Monoclinic Mo2WVSe5Te3 from first principles

This crystal was modelled from Mo3VSe5Te3 (Pm; itself made from MoSe2 by substitution) by replacing 33.3% of the Mo by W in an ordered pattern.

We optimised the atoms and lattice with plane-wave r2SCAN+D3(BJ) in VASP, keeping the symmetry. For comparison we relaxed it with rev-vdW-DF2 (VASP).

Computing times, on virtual CPUs of a shared Intel Xeon server
Method | k-points | One run
r2SCAN+D3(BJ) (VASP) | 5×9×2 | not given
r2SCAN+D3(BJ) (GPAW) | 5×9×2 | 3.4 min on 8 CPUs
rev-vdW-DF2 (VASP) | 5×9×2 | not given
LAK (VASP) | 5×9×2 | not given
r2SCAN-L (VASP) | 5×9×2 | not given
One run is the wall time to compute the 12-atom cell from scratch, at fixed geometry with those k-points, plus any analysis of its bands, orbitals and charges, which differs between methods.

The density of states is a broadened average over interpolated bands, and can be 20% or more from the value at the Fermi level itself.

Property | Method and value
Formation energy (eV/atom) | r2SCAN+D3(BJ) gives −0.530, rev-vdW-DF2 gives −0.472
Volume per atom (Å³) | r2SCAN+D3(BJ) gives 22.34, rev-vdW-DF2 gives 22.36
Density of states within 0.4 eV of E_F (states/eV per atom) | r2SCAN+D3(BJ) gives 0.39, rev-vdW-DF2 gives 0.46

It has no band gap in r2SCAN+D3(BJ).

Its r2SCAN+D3(BJ) energy of mixing from Mo3VSe5Te3 and W3VSe5Te3 in the Pm structure is −4 meV/atom.

The crystal is monoclinic (Pm). Its primitive cell in fractional coordinates:
a, b, c = 5.873, 3.391, 13.462 Å; α, β, γ = 90°, 90.35°, 90°
V 0.6669 0.5 0.7414
Se 0.3513 0.5 0.8625
Se 0.3485 0.5 0.6198
Se 0.1523 0 0.136
Se 0.6555 0.5 0.3741
Se 0.8397 0 0.6301
W 0.1916 0 0.7407
Mo 0.3208 0.5 0.2553
Mo 0.8209 0 0.2551
Te 0.1554 0 0.3942
Te 0.8456 0 0.8749
Te 0.6515 0.5 0.116